Trigonal LaAuSi2 from first principles

This crystal was derived from LaRhSi2 (C2/m) by replacing Rh by Au.

Method
r2SCAN: meta-GGA DFT (our DFT code), gave the structure
PBEsol: plane-wave DFT (our DFT code), relaxed for itself

Computing times, on virtual CPUs of a shared AMD EPYC server
Method | k-points | One run
r2SCAN (our DFT code) | 11×11×11 | 43 s on 1 CPU
PBEsol (our DFT code) | 11×11×11 | 25 s on 1 CPU
r2SCAN+rVV10 (VASP) | 11×11×11 | not given
HSE06 (our DFT code) | 9×9×9 | 28 s on 6 CPUs
One run is the wall time to compute the 4-atom cell from scratch, at fixed geometry with those k-points, plus any analysis of its bands, orbitals and charges, which differs between methods.

The plasma energy is the unscreened one, from the bands' slopes on the Fermi surface, which was sampled on a fine grid of its own, and not on the k-mesh. It is not the plasmon's energy, which is shifted by transitions between bands. Among metals that have been measured, Drude fits to optical data mostly come within 10% of such values for simple and noble metals. They are up to about 40% lower for transition metals and their compounds, and lower still for strongly correlated ones. The mean over directions is a root mean square. Spin-orbit coupling can matter with Au: in tests on metals with 5d elements, it lowered the plasma energy by 5% typically and 17% at most. The resistivity is only the part that phonons cause in a perfect, ordered crystal, by the Boltzmann equation with harmonic phonons and no thermal expansion. In tests, half of 74 compounds measured 1.1 to 2 times r2SCAN's value, or 1.2 to 2.1 times PBEsol's, in part from their defects. A quarter measured more, carbides often several times as much, and a few about a third less than was computed. Spin-orbit coupling is left out, and can matter with Au: in tests with Ta, W, Re, Ir and Pt, leaving it out put the resistivity 4 to 36% low. The mean over directions is the inverse of the mean conductivity, and is near a polycrystal's value.

Properties
Formation energy (eV/atom): r2SCAN gives −0.536, PBEsol gives −0.589
Volume per atom (Å³): r2SCAN gives 20.70, PBEsol gives 20.06
Resistivity from phonons at 300 K (mean over directions), in μΩ cm: r2SCAN gives 46.2, PBEsol gives 43.1
Drude plasma energy (mean over directions), in eV: r2SCAN gives 2.26, PBEsol gives 2.49

It has no band gap in r2SCAN. It has none in HSE06 either.

Stability
At 0 K, r2SCAN finds no imaginary vibration in a supercell of 256 atoms.

Structure
The crystal is trigonal (R-3m). Its primitive cell in POSCAR format:
LaAuSi2
1.0
3.6093 -2.0839 0.0274
3.6093 2.0839 0.0274
-2.448 0 5.4857
Si Au La
2 1 1
Direct
0.2194 0.2194 0.6583
0.7806 0.7806 0.3417
0.5 0.5 0.5
0 0 0